Relaxed structures: Bi2S3

Sheets with different numbers of (0001) layers were taken from layered Bi2S3, stacked as in the bulk. Each sheet stands free in vacuum, and its atoms and in-plane lattice relaxed.

Bi2S3 (R-3m), relaxed in LDA (CP2K):
{"group": "R-3m", "cell": {"a": 3.984, "c": 26.651}, "sites": [["Bi", "6c", 0, 0, 0.4019], ["S", "3a", 0, 0, 0], ["S", "6c", 0, 0, 0.2099]]}

A sheet of Bi2S3 (R-3m), 1 layer, relaxed in LDA (CP2K):
5
Lattice="3.9618 0 0 -1.9809 3.4311 0 0 0 19.6395" pbc="T T F"
S 0 2.287 6.525
Bi 1.981 1.144 7.985
S 0 0 9.82
Bi 0 2.287 11.655
S 1.981 1.144 13.114

A sheet of Bi2S3 (R-3m), 2 layers, relaxed in LDA (CP2K):
10
Lattice="3.9726 0 0 -1.9863 3.4403 0 0 0 28.8931" pbc="T T F"
S 0 2.294 6.71
Bi 1.986 1.147 8.161
S 0 0 9.995
Bi 0 2.294 11.822
S 1.986 1.147 13.294
S 0 0 15.599
Bi 0 2.294 17.071
S 1.986 1.147 18.898
Bi 0 0 20.732
S 0 2.294 22.183

A sheet of Bi2S3 (R-3m), 3 layers, relaxed in rev-vdW-DF2 (VASP):
15
Lattice="4.0289 0 0 -2.0145 3.4891 0 0 0 38.1466" pbc="T T F"
S 0 2.326 6.501
Bi 2.014 1.163 7.951
S 0 0 9.824
Bi 0 2.326 11.692
S 2.014 1.163 13.15
S 0 0 15.749
Bi 0 2.326 17.205
S 2.014 1.163 19.073
Bi 0 0 20.941
S 0 2.326 22.397
S 2.014 1.163 24.997
Bi 0 0 26.455
S 0 2.326 28.323
Bi 2.014 1.163 30.196
S 0 0 31.646

A sheet of Bi2S3 (R-3m), 3 layers, relaxed in LDA (CP2K):
15
Lattice="3.9762 0 0 -1.9881 3.4435 0 0 0 38.1466" pbc="T T F"
S 0 2.296 6.895
Bi 1.988 1.148 8.344
S 0 0 10.176
Bi 0 2.296 12.001
S 1.988 1.148 13.472
S 0 0 15.777
Bi 0 2.296 17.243
S 1.988 1.148 19.073
Bi 0 0 20.903
S 0 2.296 22.37
S 1.988 1.148 24.675
Bi 0 0 26.145
S 0 2.296 27.97
Bi 1.988 1.148 29.803
S 0 0 31.252
